Relaxed structures: TiO

In TiO, a fraction x of the Ti atoms was replaced by Zr. Every composition used one cell of 10 atoms with 5 of these sites, and the atoms and the lattice relaxed.

TiO (C2/m), relaxed in r2SCAN (VASP):
{"group": "C2/m", "cell": {"a": 9.32, "b": 4.136, "c": 5.844, "beta": 107.4}, "sites": [["O", "2d", 0, 0.5, 0.5], ["O", "4i", 0.1743, 0, 0.8468], ["O", "4i", 0.1766, 0, 0.3308], ["Ti", "2a", 0, 0, 0], ["Ti", "4i", 0.1447, 0.5, 0.8281], ["Ti", "4i", 0.1587, 0.5, 0.3227]]}

Zr2Ti3O5 (C2/m), relaxed in PBEsol (Quantum ESPRESSO):
{"group": "C2/m", "cell": {"a": 9.375, "b": 4.317, "c": 5.939, "beta": 105.64}, "sites": [["O", "2d", 0, 0.5, 0.5], ["O", "4i", 0.1636, 0, 0.8325], ["O", "4i", 0.1646, 0, 0.3366], ["Ti", "2a", 0, 0, 0], ["Ti", "4i", 0.1711, 0.5, 0.3424], ["Zr", "4i", 0.1515, 0.5, 0.8302]]}

Zr3Ti2O5 (C2/m), relaxed in PBEsol (Quantum ESPRESSO):
{"group": "C2/m", "cell": {"a": 9.78, "b": 4.344, "c": 6.074, "beta": 108.17}, "sites": [["O", "2d", 0, 0.5, 0.5], ["O", "4i", 0.1742, 0, 0.3313], ["O", "4i", 0.1744, 0, 0.8476], ["Ti", "4i", 0.1546, 0.5, 0.8212], ["Zr", "2a", 0, 0, 0], ["Zr", "4i", 0.161, 0.5, 0.3241]]}

Zr4TiO5 (C2/m), relaxed in PBEsol (Quantum ESPRESSO):
{"group": "C2/m", "cell": {"a": 9.719, "b": 4.418, "c": 6.157, "beta": 107.08}, "sites": [["O", "2d", 0, 0.5, 0.5], ["O", "4i", 0.1592, 0, 0.8384], ["O", "4i", 0.1627, 0, 0.3265], ["Ti", "2a", 0, 0, 0], ["Zr", "4i", 0.1548, 0.5, 0.8305], ["Zr", "4i", 0.1678, 0.5, 0.3314]]}

ZrO (C2/m), relaxed in r2SCAN (VASP):
{"group": "C2/m", "cell": {"a": 10.13, "b": 4.472, "c": 6.318, "beta": 107.26}, "sites": [["O", "2d", 0, 0.5, 0.5], ["O", "4i", 0.175, 0, 0.3343], ["O", "4i", 0.1751, 0, 0.8456], ["Zr", "2a", 0, 0, 0], ["Zr", "4i", 0.1488, 0.5, 0.8245], ["Zr", "4i", 0.1605, 0.5, 0.3257]]}

ZrO (C2/m), relaxed in PBEsol (Quantum ESPRESSO):
{"group": "C2/m", "cell": {"a": 9.971, "b": 4.451, "c": 6.236, "beta": 107.35}, "sites": [["O", "2d", 0, 0.5, 0.5], ["O", "4i", 0.1668, 0, 0.3349], ["O", "4i", 0.167, 0, 0.8358], ["Zr", "2a", 0, 0, 0], ["Zr", "4i", 0.1565, 0.5, 0.8247], ["Zr", "4i", 0.166, 0.5, 0.3327]]}
